Relaxed structures: Ti4MoBi

Films of Ti4MoBi were cut with (100) or (110) faces. Each has the bulk's composition, and bare surfaces. Indices refer to the conventional cell of the ordered crystal (C2/m). On the tetragonal axes of the simpler crystal in which Mo and Bi aren't told apart, (100) is of the type {001} and (110) is of the type {101}. The in-plane lattice was held at the bulk's, and all atoms relaxed.

Ti4MoBi (C2/m), relaxed in PBEsol:
{"group": "C2/m", "cell": {"a": 10.074, "b": 3.423, "c": 6.354, "beta": 108.84}, "sites": [["Bi", "2c", 0, 0, 0.5], ["Mo", "2a", 0, 0, 0], ["Ti", "4i", 0.1621, 0.5, 0.8526], ["Ti", "4i", 0.1668, 0.5, 0.3075]]}

The (100) surface of Ti4MoBi (C2/m), 14.3 Å film, relaxed in r2SCAN:
18
Lattice="3.4617 0 0 0 6.3597 0 0 0 25.7161" pbc="T T F"
Ti 0 3.311 6.552
Ti 0 6.093 6.551
Mo 1.731 4.713 7.985
Bi 1.731 1.506 8.075
Ti 0 3.247 9.599
Ti 0 6.132 9.648
Ti 1.731 1.657 11.231
Ti 1.731 4.555 11.304
Mo 0 3.104 12.858
Bi 0 6.284 12.858
Ti 1.731 1.653 14.412
Ti 1.731 4.551 14.485
Ti 0 0.076 16.068
Ti 0 2.961 16.117
Bi 1.731 4.701 17.641
Mo 1.731 1.495 17.731
Ti 0 0.115 19.165
Ti 0 2.897 19.164

The (100) surface of Ti4MoBi (C2/m), 14.3 Å film, relaxed in PBEsol:
18
Lattice="3.423 0 0 0 6.3537 0 0 0 25.7161" pbc="T T F"
Ti 0 3.329 6.627
Ti 0 6.058 6.621
Bi 1.712 1.496 8.128
Mo 1.712 4.709 8.057
Ti 0 3.239 9.638
Ti 0 6.124 9.703
Ti 1.712 1.665 11.256
Ti 1.712 4.542 11.326
Mo 0 3.101 12.858
Bi 0 6.278 12.858
Ti 1.712 1.66 14.39
Ti 1.712 4.537 14.461
Ti 0 0.078 16.013
Ti 0 2.963 16.078
Bi 1.712 4.706 17.588
Mo 1.712 1.493 17.659
Ti 0 0.144 19.095
Ti 0 2.873 19.089

The (110) surface of Ti4MoBi (C2/m), 12.9 Å film, relaxed in r2SCAN:
24
Lattice="6.3597 -0.006 0 -1.6327 5.1385 0 0 0 24.843" pbc="T T F"
Bi 2.056 2.802 6.222
Ti 4.707 0.474 6.838
Ti 0.176 5.093 6.978
Mo 4.712 3.805 7.772
Ti -0.029 1.831 8.535
Ti 3.34 1.821 8.717
Ti 3.212 4.821 9.663
Ti -0.175 4.842 9.779
Bi 1.542 2.77 10.74
Mo 4.759 2.749 10.834
Ti -0.153 0.708 11.894
Ti 3.34 0.719 11.898
Ti -0.24 3.687 12.945
Ti 3.253 3.698 12.949
Mo 4.7 1.651 14.009
Bi 1.558 1.636 14.103
Ti 1.642 4.702 15.064
Ti 4.615 4.718 15.18
Ti -0.241 2.585 16.126
Ti 3.129 2.574 16.308
Mo 4.747 0.594 17.071
Ti 1.291 4.451 17.865
Ti 4.752 3.925 18.005
Bi 1.044 1.604 18.621

The (110) surface of Ti4MoBi (C2/m), 12.9 Å film, relaxed in PBEsol:
24
Lattice="6.3537 0 0 -1.6264 5.0652 0 0 0 24.843" pbc="T T F"
Bi 2.09 2.802 6.309
Ti 4.724 0.545 6.883
Ti 0.239 5.048 7.062
Mo 4.722 3.788 7.833
Ti -0.008 1.849 8.559
Ti 3.348 1.815 8.771
Ti 3.205 4.771 9.667
Ti -0.183 4.801 9.811
Bi 1.539 2.752 10.77
Mo 4.761 2.727 10.857
Ti -0.156 0.701 11.895
Ti 3.349 0.711 11.895
Ti -0.248 3.636 12.948
Ti 3.257 3.646 12.948
Mo 4.693 1.62 13.986
Bi 1.562 1.595 14.073
Ti 1.658 4.611 15.032
Ti 4.623 4.641 15.176
Ti -0.247 2.532 16.072
Ti 3.109 2.498 16.284
Mo 4.733 0.559 17.01
Ti 1.235 4.364 17.781
Ti 4.731 3.802 17.96
Bi 1.011 1.545 18.534
